Relaxed structures: HfZr2TiN4

One point defect at a time was put into HfZr2TiN4: N vacancy (site 1 of 4); N vacancy (site 2 of 4); Zr-on-Hf antisite. The perfect cell has 32 atoms. Its lattice was held, and the atoms relaxed.

A neutral N vacancy (site 1 of 4) in HfZr2TiN4 (Pmm2), 32-atom cell, relaxed in r2SCAN (VASP):
{"group": "Fmm2", "cell": {"a": 9.004, "b": 12.699, "c": 12.715}, "sites": [["Hf", "8b", 0.25, 0.25, 0.2526], ["Hf", "8d", 0.2418, 0, 0.2524], ["N", "4a", 0, 0, 0.255], ["N", "4a", 0, 0, 0.4928], ["N", "4a", 0, 0, 0.9916], ["N", "8c", 0, 0.2488, 0.4948], ["N", "8c", 0, 0.2496, 0.2549], ["N", "16e", 0.2496, 0.125, 0.8713], ["N", "16e", 0.2496, 0.126, 0.1287], ["Ti", "8c", 0, 0.1256, 0.3764], ["Ti", "8c", 0, 0.1298, 0.8809], ["Zr", "8b", 0.25, 0.25, 0.4974], ["Zr", "8c", 0, 0.1248, 0.123], ["Zr", "8c", 0, 0.126, 0.6227], ["Zr", "8d", 0.2498, 0, 0.9975]]}

A neutral N vacancy (site 1 of 4) in HfZr2TiN4 (Pmm2), 32-atom cell, relaxed in PBEsol (VASP):
{"group": "Fmm2", "cell": {"a": 8.943, "b": 12.614, "c": 12.626}, "sites": [["Hf", "8b", 0.25, 0.25, 0.2525], ["Hf", "8d", 0.2404, 0, 0.2524], ["N", "4a", 0, 0, 0.2555], ["N", "4a", 0, 0, 0.4935], ["N", "4a", 0, 0, 0.9907], ["N", "8c", 0, 0.2489, 0.4944], ["N", "8c", 0, 0.2494, 0.7553], ["N", "16e", 0.2484, 0.1247, 0.8717], ["N", "16e", 0.2494, 0.1251, 0.6283], ["Ti", "8c", 0, 0.1255, 0.3758], ["Ti", "8c", 0, 0.132, 0.8822], ["Zr", "8b", 0.25, 0.25, 0.4977], ["Zr", "8c", 0, 0.1248, 0.1237], ["Zr", "8c", 0, 0.1278, 0.6209], ["Zr", "8d", 0.2495, 0, 0.9975]]}

A neutral N vacancy (site 2 of 4) in HfZr2TiN4 (Pmm2), 32-atom cell, relaxed in r2SCAN (VASP):
{"group": "Fmm2", "cell": {"a": 9.004, "b": 12.699, "c": 12.715}, "sites": [["Hf", "8c", 0, 0.1253, 0.6274], ["Hf", "8c", 0, 0.1255, 0.127], ["N", "4a", 0, 0, 0.0037], ["N", "4a", 0, 0, 0.5051], ["N", "4a", 0, 0, 0.7466], ["N", "8c", 0, 0.2496, 0.0041], ["N", "8c", 0, 0.2498, 0.7459], ["N", "16e", 0.2485, 0.1254, 0.8699], ["N", "16e", 0.249, 0.1251, 0.6293], ["Ti", "8b", 0.25, 0.25, 0.2524], ["Ti", "8d", 0.2421, 0, 0.7508], ["Zr", "8b", 0.25, 0.25, 0.4997], ["Zr", "8c", 0, 0.125, 0.3727], ["Zr", "8c", 0, 0.1258, 0.8726], ["Zr", "8d", 0.249, 0, 0.4977]]}

A neutral N vacancy (site 2 of 4) in HfZr2TiN4 (Pmm2), 32-atom cell, relaxed in PBEsol (VASP):
{"group": "Fmm2", "cell": {"a": 8.943, "b": 12.614, "c": 12.626}, "sites": [["Hf", "8c", 0, 0.1253, 0.6271], ["Hf", "8c", 0, 0.1268, 0.1256], ["N", "4a", 0, 0, 0.004], ["N", "4a", 0, 0, 0.5033], ["N", "4a", 0, 0, 0.7473], ["N", "8c", 0, 0.2496, 0.0034], ["N", "8c", 0, 0.2497, 0.2467], ["N", "16e", 0.2495, 0.1247, 0.869], ["N", "16e", 0.25, 0.1246, 0.6303], ["Ti", "8b", 0.25, 0.25, 0.2521], ["Ti", "8d", 0.2368, 0, 0.7505], ["Zr", "8b", 0.25, 0.25, 0.4997], ["Zr", "8c", 0, 0.1257, 0.873], ["Zr", "8c", 0, 0.1267, 0.3744], ["Zr", "8d", 0.2491, 0, 0.4981]]}

A neutral Zr-on-Hf antisite in HfZr2TiN4 (Pmm2), 32-atom cell, relaxed in r2SCAN (VASP):
{"group": "Fmm2", "cell": {"a": 9.004, "b": 12.699, "c": 12.715}, "sites": [["Hf", "4a", 0, 0, 0.5033], ["Hf", "8c", 0, 0.2499, 0.0028], ["N", "8b", 0.25, 0.25, 0.0047], ["N", "8b", 0.25, 0.25, 0.2447], ["N", "8c", 0, 0.1248, 0.3789], ["N", "8c", 0, 0.1251, 0.6214], ["N", "8c", 0, 0.127, 0.1228], ["N", "8c", 0, 0.1275, 0.8771], ["N", "8d", 0.2463, 0, 0.505], ["N", "8d", 0.2499, 0, 0.2445], ["Ti", "16e", 0.2473, 0.1243, 0.1266], ["Zr", "4a", 0, 0, 0.0022], ["Zr", "4a", 0, 0, 0.2465], ["Zr", "4a", 0, 0, 0.7479], ["Zr", "8c", 0, 0.2497, 0.7473], ["Zr", "16e", 0.2494, 0.1246, 0.8738]]}

A neutral Zr-on-Hf antisite in HfZr2TiN4 (Pmm2), 32-atom cell, relaxed in PBEsol (VASP):
{"group": "Fmm2", "cell": {"a": 8.943, "b": 12.614, "c": 12.626}, "sites": [["Hf", "4a", 0, 0, 0.5029], ["Hf", "8c", 0, 0.2499, 0.0026], ["N", "8b", 0.25, 0.25, 0.0052], ["N", "8b", 0.25, 0.25, 0.2442], ["N", "8c", 0, 0.1249, 0.3782], ["N", "8c", 0, 0.125, 0.6221], ["N", "8c", 0, 0.1266, 0.1233], ["N", "8c", 0, 0.1269, 0.8767], ["N", "8d", 0.2469, 0, 0.5054], ["N", "8d", 0.25, 0, 0.2442], ["Ti", "16e", 0.2478, 0.1245, 0.1262], ["Zr", "4a", 0, 0, 0.0022], ["Zr", "4a", 0, 0, 0.247], ["Zr", "4a", 0, 0, 0.7479], ["Zr", "8c", 0, 0.2498, 0.7475], ["Zr", "16e", 0.2496, 0.1247, 0.8741]]}
